Trigonal TiRuNbN3 from first principles

This crystal was modelled from TiTaNbN3 (P3m1; itself made from NbN by substitution) by replacing Ta by Ru.

Structure relaxed by r2SCAN in the program VASP. Relaxed separately: PBE (Quantum ESPRESSO) and the machine-learned potential PET-OMat-S.

Computing times, on virtual CPUs of a shared server
Method | k-points | One run
r2SCAN (VASP) | 14×14×5 | not given
PBE (Quantum ESPRESSO) | 14×14×5 | 95 s on 4 CPUs
SCAN (VASP) | 14×14×5 | not given
PET-OMat-S | n/a | under 1 s on 1 CPU
One run is the wall time to compute the 6-atom cell from scratch, at fixed geometry with those k-points, plus any analysis of its bands, orbitals and charges, which differs between methods.

A machine-learned potential finds that this structure, once disturbed, distorts and gains at least 8 meV per atom. The density of states is a broadened average over interpolated bands, and can be 20% or more from the value at the Fermi level itself.

Property | r2SCAN | PBE | PET-OMat-S
Formation energy (eV/atom) | −0.886 | −0.694 | −0.711
Volume per atom (Å³) | 10.14 | 10.21 | 10.24
Bulk modulus (GPa) | n/a | n/a | 248
Density of states at E_F (states/eV per atom) | 0.32 | 0.35 | n/a

It has no band gap in r2SCAN, and the states at the Fermi level are mainly Nb d, Ti d and Ru d.

At 0 K, PET-OMat-S finds it unstable, with imaginary vibration in a supercell of 24 atoms (down to 121i cm⁻¹).

The crystal is trigonal (P3m1). Its primitive cell in extended XYZ format, in Å:
6
Lattice="3.1066 0 0 -1.5533 2.6904 0 0 0 7.281" pbc="T T T"
N 0 0 7.174
N 1.553 0.897 2.391
N 0 1.794 4.793
Ti 1.553 0.897 6.034
Nb 0 1.794 1.218
Ru 0 0 3.873